Relaxed structures: SrAu3Zn2

The amount of Li in SrAu3Zn2 was varied, by putting it in place of one Zn atom in cells of 36, 18 and 12 atoms. In each cell the atoms and the lattice relaxed.

SrAu3Zn2 (P6/mmm), relaxed in PBEsol (our DFT code):
{"group": "P6/mmm", "cell": {"a": 5.704, "c": 4.153}, "sites": [["Au", "3g", 0, 0.5, 0.5], ["Sr", "1a", 0, 0, 0], ["Zn", "2c", "1/3", "2/3", 0]]}

SrAu3Zn2 (P6/mmm), relaxed in AM05 (VASP):
{"group": "P6/mmm", "cell": {"a": 5.705, "c": 4.158}, "sites": [["Au", "3g", 0, 0.5, 0.5], ["Sr", "1a", 0, 0, 0], ["Zn", "2c", "1/3", "2/3", 0]]}

SrAu3Zn2 (P6/mmm), relaxed in r2SCAN+SOC (our DFT code):
{"group": "P6/mmm", "cell": {"a": 5.762, "c": 4.136}, "sites": [["Au", "3g", 0, 0.5, 0.5], ["Sr", "1a", 0, 0, 0], ["Zn", "2c", "1/3", "2/3", 0]]}

SrAu3Zn2 (P6/mmm), relaxed in HSE06 (our DFT code):
{"group": "P6/mmm", "cell": {"a": 5.826, "c": 4.176}, "sites": [["Au", "3g", 0, 0.5, 0.5], ["Sr", "1a", 0, 0, 0], ["Zn", "2c", "1/3", "2/3", 0]]}

SrAu3Zn2 (P6/mmm), relaxed in HISS+SOC (our DFT code):
{"group": "P6/mmm", "cell": {"a": 5.741, "c": 4.203}, "sites": [["Au", "3g", 0, 0.5, 0.5], ["Sr", "1a", 0, 0, 0], ["Zn", "2c", "1/3", "2/3", 0]]}

Li substituting for Zn in SrAu3Zn2 (P6/mmm), 8.33% Li, relaxed in r2SCAN (our DFT code):
{"group": "R32", "cell": {"a": 10.103, "c": 24.51}, "sites": [["Au", "18f", 0.0012, 0.1688, 0.2501], ["Au", "18f", 0.0012, 0.1649, 0.584], ["Au", "18f", 0.0025, 0.1679, 0.0839], ["Li", "3b", 0, 0, 0.5], ["Sr", "9d", 0, 0.6662, 0], ["Sr", "9e", 0, 0.6653, 0.5], ["Zn", "3a", 0, 0, 0], ["Zn", "6c", 0, 0, 0.1674], ["Zn", "6c", 0, 0, 0.3323], ["Zn", "9d", 0, 0.3304, 0], ["Zn", "9e", 0, 0.3277, 0.5]]}

Li substituting for Zn in SrAu3Zn2 (P6/mmm), 8.33% Li, relaxed in PBEsol (our DFT code):
{"group": "R32", "cell": {"a": 9.96, "c": 24.572}, "sites": [["Au", "18f", 0.0008, 0.1682, 0.7501], ["Au", "18f", 0.0008, 0.165, 0.0837], ["Au", "18f", 0.0016, 0.1675, 0.5838], ["Li", "3a", 0, 0, 0], ["Sr", "9d", 0, 0.6656, 0], ["Sr", "9e", 0, 0.6662, 0.5], ["Zn", "3b", 0, 0, 0.5], ["Zn", "6c", 0, 0, 0.1674], ["Zn", "6c", 0, 0, 0.3328], ["Zn", "9d", 0, 0.3288, 0], ["Zn", "9e", 0, 0.3309, 0.5]]}

Li substituting for Zn in SrAu3Zn2 (P6/mmm), 8.33% Li, relaxed in r2SCAN+SOC (our DFT code):
{"group": "R32", "cell": {"a": 10.028, "c": 24.589}, "sites": [["Au", "18f", 0.0004, 0.1647, 0.5839], ["Au", "18f", 0.0012, 0.1685, 0.2501], ["Au", "18f", 0.0019, 0.1676, 0.0838], ["Li", "3b", 0, 0, 0.5], ["Sr", "9d", 0, 0.6662, 0], ["Sr", "9e", 0, 0.6658, 0.5], ["Zn", "3a", 0, 0, 0], ["Zn", "6c", 0, 0, 0.1672], ["Zn", "6c", 0, 0, 0.3324], ["Zn", "9d", 0, 0.3307, 0], ["Zn", "9e", 0, 0.3282, 0.5]]}

Li substituting for Zn in SrAu3Zn2 (P6/mmm), 16.7% Li, relaxed in r2SCAN (our DFT code):
{"group": "R32", "cell": {"a": 10.077, "c": 12.302}, "sites": [["Au", "9e", 0, 0.1697, 0.5], ["Au", "18f", 0.0032, 0.1661, 0.8308], ["Li", "3a", 0, 0, 0], ["Sr", "9d", 0, 0.6645, 0], ["Zn", "6c", 0, 0, 0.3367], ["Zn", "9d", 0, 0.3247, 0]]}

Li substituting for Zn in SrAu3Zn2 (P6/mmm), 16.7% Li, relaxed in PBEsol (our DFT code):
{"group": "R32", "cell": {"a": 9.935, "c": 12.329}, "sites": [["Au", "9d", 0, 0.1689, 0], ["Au", "18f", 0.0025, 0.1661, 0.3316], ["Li", "3b", 0, 0, 0.5], ["Sr", "9e", 0, 0.6649, 0.5], ["Zn", "6c", 0, 0, 0.1642], ["Zn", "9e", 0, 0.3265, 0.5]]}

Li substituting for Zn in SrAu3Zn2 (P6/mmm), 16.7% Li, relaxed in r2SCAN+SOC (our DFT code):
{"group": "R32", "cell": {"a": 10.008, "c": 12.327}, "sites": [["Au", "9d", 0, 0.1693, 0], ["Au", "18f", 0.0029, 0.1661, 0.3311], ["Li", "3b", 0, 0, 0.5], ["Sr", "9e", 0, 0.6651, 0.5], ["Zn", "6c", 0, 0, 0.1637], ["Zn", "9e", 0, 0.3256, 0.5]]}

Li substituting for Zn in SrAu3Zn2 (P6/mmm), 25% Li, relaxed in r2SCAN (our DFT code):
12
Lattice="5.7869 0 0 -2.8934 5.0116 0 0 0 8.2471" pbc="T T T"
Sr 0 0 0
Zn 2.893 1.671 0
Li 0 3.341 0
Au -1.44 2.51 2.065
Au 1.44 2.51 2.065
Au 0 5.003 2.065
Sr 0 0 4.124
Zn 2.893 1.671 4.124
Zn 0 3.341 4.124
Au -1.44 2.51 6.182
Au 1.44 2.51 6.182
Au 0 5.003 6.182

Li substituting for Zn in SrAu3Zn2 (P6/mmm), 25% Li, relaxed in PBEsol (our DFT code):
12
Lattice="5.7174 0 0 -2.8587 4.9514 0 0 0 8.2397" pbc="T T T"
Sr 0 0 0
Zn 2.859 1.65 0
Li 0 3.301 0
Au -1.423 2.48 2.061
Au 1.423 2.48 2.061
Au 0 4.944 2.061
Sr 0 0 4.12
Zn 2.859 1.65 4.12
Zn 0 3.301 4.12
Au -1.423 2.48 6.179
Au 1.423 2.48 6.179
Au 0 4.944 6.179

Li substituting for Zn in SrAu3Zn2 (P6/mmm), 25% Li, relaxed in AM05 (VASP):
12
Lattice="5.7223 0 0 -2.8612 4.9557 0 0 0 8.2539" pbc="T T T"
Sr 0 0 0
Zn 2.861 1.652 0
Li 0 3.304 0
Au -1.424 2.482 2.066
Au 1.424 2.482 2.066
Au 0 4.948 2.066
Sr 0 0 4.127
Zn 2.861 1.652 4.127
Zn 0 3.304 4.127
Au -1.424 2.482 6.188
Au 1.424 2.482 6.188
Au 0 4.948 6.188

Li substituting for Zn in SrAu3Zn2 (P6/mmm), 25% Li, relaxed in r2SCAN+SOC (our DFT code):
12
Lattice="5.7552 0 0 -2.8776 4.9841 0 0 0 8.2491" pbc="T T T"
Sr 0 0 0
Zn 2.878 1.661 0
Li 0 3.323 0
Au -1.432 2.496 2.066
Au 1.432 2.496 2.066
Au 0 4.976 2.066
Sr 0 0 4.125
Zn 2.878 1.661 4.125
Zn 0 3.323 4.125
Au -1.432 2.496 6.183
Au 1.432 2.496 6.183
Au 0 4.976 6.183

Li substituting for Zn in SrAu3Zn2 (P6/mmm), 25% Li, relaxed in HSE06 (our DFT code):
12
Lattice="5.8138 0 0 -2.9069 5.0349 0 0 0 8.3312" pbc="T T T"
Sr 0 0 0
Zn 2.907 1.678 0
Li 0 3.357 0
Au -1.446 2.522 2.081
Au 1.446 2.522 2.081
Au 0 5.026 2.081
Sr 0 0 4.166
Zn 2.907 1.678 4.166
Zn 0 3.357 4.166
Au -1.446 2.522 6.25
Au 1.446 2.522 6.25
Au 0 5.026 6.25

Li substituting for Zn in SrAu3Zn2 (P6/mmm), 25% Li, relaxed in HISS+SOC (our DFT code):
12
Lattice="5.7619 0 0 -2.881 4.99 0 0 0 8.332" pbc="T T T"
Sr 0 0 0
Zn 2.881 1.663 0
Li 0 3.327 0
Au -1.435 2.498 2.086
Au 1.435 2.498 2.086
Au 0 4.983 2.086
Sr 0 0 4.166
Zn 2.881 1.663 4.166
Zn 0 3.327 4.166
Au -1.435 2.498 6.246
Au 1.435 2.498 6.246
Au 0 4.983 6.246
